Relaxed structures: NbCoAs

Films of NbCoAs with (010) faces were cut to different thicknesses. Each has the bulk's composition, and bare surfaces. The in-plane lattice was held at the bulk's, and all atoms relaxed.

NbCoAs (Pnma), relaxed in PBEsol:
{"group": "Pnma", "cell": {"a": 6.223, "b": 3.716, "c": 7.061}, "sites": [["As", "4c", 0.2213, 0.75, 0.6209], ["Co", "4c", 0.1504, 0.25, 0.4367], ["Nb", "4c", 0.0236, 0.25, 0.8269]]}

The (010) surface of NbCoAs (Pnma), 3.7 Å film, relaxed in PBEsol:
12
Lattice="7.0608 0 0 0 6.2235 0 0 0 14.8581" pbc="T T F"
As 0.886 1.66 6.074
As 2.645 4.772 6.074
Co 3.103 0.956 6.82
Co 0.427 4.068 6.82
Nb 5.804 0.254 6.895
Nb 4.788 3.366 6.895
Co 6.634 2.156 8.038
Nb 2.273 2.858 7.963
Co 3.958 5.267 8.038
Nb 1.257 5.969 7.963
As 4.416 1.452 8.784
As 6.175 4.563 8.784

The (010) surface of NbCoAs (Pnma), 3.7 Å film, relaxed in r2SCAN:
12
Lattice="7.1055 0 0 0 6.2803 0 0 0 14.8581" pbc="T T F"
As 0.879 1.671 6.07
As 2.674 4.811 6.07
Co 3.099 0.964 6.826
Co 0.454 4.104 6.826
Nb 5.838 0.267 6.901
Nb 4.821 3.407 6.901
Co 6.651 2.176 8.032
Nb 2.285 2.874 7.957
Co 4.007 5.317 8.032
Nb 1.268 6.014 7.957
As 4.431 1.469 8.789
As 6.227 4.609 8.789

The (010) surface of NbCoAs (Pnma), 5.6 Å film, relaxed in PBEsol:
18
Lattice="7.0608 0 0 0 6.2235 0 0 0 16.7162" pbc="T T F"
As 0.691 1.644 6.263
As 2.84 4.756 6.263
Co 2.949 0.846 6.645
Co 0.582 3.958 6.645
Nb 5.593 0.168 6.701
Nb 4.998 3.28 6.701
Nb 1.359 0.022 8.358
As 4.231 1.515 8.358
Co 6.729 2.185 8.358
Nb 2.171 3.134 8.358
As 6.36 4.627 8.358
Co 3.862 5.297 8.358
Nb 5.593 0.168 10.015
Nb 4.998 3.28 10.015
Co 2.949 0.846 10.071
Co 0.582 3.958 10.071
As 0.691 1.644 10.454
As 2.84 4.756 10.454

The (010) surface of NbCoAs (Pnma), 5.6 Å film, relaxed in r2SCAN:
18
Lattice="7.1055 0 0 0 6.2803 0 0 0 16.7162" pbc="T T F"
As 0.648 1.651 6.236
As 2.905 4.791 6.236
Co 2.942 0.828 6.644
Co 0.611 3.968 6.644
Nb 5.572 0.161 6.688
Nb 5.087 3.301 6.688
Nb 1.382 0.064 8.358
As 4.218 1.56 8.358
Co 6.767 2.22 8.358
Nb 2.171 3.204 8.358
As 6.441 4.7 8.358
Co 3.891 5.36 8.358
Nb 5.572 0.161 10.029
Nb 5.087 3.301 10.029
Co 2.942 0.828 10.073
Co 0.611 3.968 10.073
As 0.648 1.651 10.48
As 2.905 4.791 10.48

The (010) surface of NbCoAs (Pnma), 7.4 Å film, relaxed in PBEsol:
24
Lattice="7.0608 0 0 0 6.2235 0 0 0 18.5744" pbc="T T F"
As 0.678 1.686 6.266
As 2.852 4.798 6.266
Nb 5.61 0.104 6.637
Nb 4.981 3.216 6.637
Co 3.021 0.92 6.751
Co 0.51 4.032 6.751
Nb 2.291 2.969 8.154
Nb 1.239 6.081 8.154
Co 6.65 2.199 8.336
Co 3.941 5.311 8.336
As 4.436 1.455 8.468
As 6.155 4.567 8.468
As 0.906 1.656 10.106
As 2.624 4.768 10.106
Co 3.12 0.913 10.238
Co 0.41 4.025 10.238
Nb 5.821 0.143 10.42
Nb 4.77 3.255 10.42
Co 6.551 2.192 11.823
Co 4.04 5.303 11.823
Nb 2.08 3.008 11.937
Nb 1.45 6.119 11.937
As 4.209 1.426 12.309
As 6.382 4.537 12.309

The (010) surface of NbCoAs (Pnma), 7.4 Å film, relaxed in r2SCAN:
24
Lattice="7.1055 0 0 0 6.2803 0 0 0 18.5744" pbc="T T F"
As 0.646 1.71 6.243
As 2.907 4.85 6.243
Nb 5.616 0.101 6.63
Nb 5.042 3.241 6.63
Co 3.03 0.936 6.76
Co 0.523 4.076 6.76
Nb 2.303 2.998 8.114
Nb 1.25 6.139 8.114
Co 6.677 2.235 8.328
Co 3.981 5.375 8.328
As 4.457 1.484 8.482
As 6.201 4.624 8.482
As 0.904 1.656 10.093
As 2.649 4.796 10.093
Co 3.124 0.905 10.246
Co 0.428 4.045 10.246
Nb 5.856 0.142 10.461
Nb 4.803 3.282 10.461
Co 6.583 2.204 11.814
Co 4.076 5.344 11.814
Nb 2.063 3.039 11.945
Nb 1.49 6.179 11.945
As 4.198 1.43 12.331
As 6.46 4.57 12.331
